Relaxed structures: GaAl3O6

In GaAl3O6, every Ga atom was replaced by Sc, Y, In or Bi. Each began in the structure of GaAl3O6, and the atoms and the lattice relaxed within its symmetry.

GaAl3O6 (Pm), relaxed in PBE (VASP):
{"group": "Pm", "cell": {"a": 5.334, "b": 3.078, "c": 6.173, "beta": 106.74}, "sites": [["Al", "1a", 0.3093, 0, 0.9226], ["Al", "1a", 0.8078, 0, 0.4237], ["Al", "1b", 0.3077, 0.5, 0.4215], ["Ga", "1b", 0.8052, 0.5, 0.9231], ["O", "1a", 0.1963, 0, 0.5785], ["O", "1a", 0.4183, 0, 0.2525], ["O", "1a", 0.9802, 0, 0.9109], ["O", "1b", 0.4607, 0.5, 0.9142], ["O", "1b", 0.6882, 0.5, 0.5726], ["O", "1b", 0.9203, 0.5, 0.2624]]}

ScAl3O6 (Pm), held on the lattice of GaAl3O6, relaxed in PBE (VASP):
{"group": "Pm", "cell": {"a": 5.334, "b": 3.078, "c": 6.173, "beta": 106.74}, "sites": [["Al", "1a", 0.3116, 0, 0.932], ["Al", "1a", 0.8129, 0, 0.4272], ["Al", "1b", 0.3085, 0.5, 0.4235], ["O", "1a", 0.202, 0, 0.577], ["O", "1a", 0.4182, 0, 0.2516], ["O", "1a", 0.9881, 0, 0.9014], ["O", "1b", 0.442, 0.5, 0.9125], ["O", "1b", 0.6841, 0.5, 0.5642], ["O", "1b", 0.9258, 0.5, 0.2707], ["Sc", "1b", 0.8008, 0.5, 0.922]]}
